Relaxed structures: MgSnO2

In MgSnO2, every Mg atom was replaced by Zn or Cd. Each began in the structure of MgSnO2, and the atoms and the lattice relaxed within its symmetry.

MgSnO2 (P4/nmm), unstable to distortion according to a learned potential, relaxed in PBE+D3(BJ):
{"group": "P4/nmm", "origin": 2, "cell": {"a": 3.881, "c": 7.708}, "sites": [["Mg", "2c", 0.25, 0.25, 0.3663], ["O", "4f", 0.25, 0.75, 0.3043], ["Sn", "2c", 0.25, 0.25, 0.8441]]}

CdSnO2 (P4/nmm), unstable to distortion according to a learned potential, relaxed in PBE+D3(BJ):
{"group": "P4/nmm", "origin": 2, "cell": {"a": 4.043, "c": 7.927}, "sites": [["Cd", "2c", 0.25, 0.25, 0.4032], ["O", "4f", 0.25, 0.75, 0.2894], ["Sn", "2c", 0.25, 0.25, 0.8459]]}

CdSnO2 (P4/nmm), held on the lattice of MgSnO2, relaxed in PBE+D3(BJ):
{"group": "P4/nmm", "origin": 2, "cell": {"a": 3.881, "c": 7.708}, "sites": [["Cd", "2c", 0.25, 0.25, 0.4187], ["O", "4f", 0.25, 0.75, 0.286], ["Sn", "2c", 0.25, 0.25, 0.8581]]}
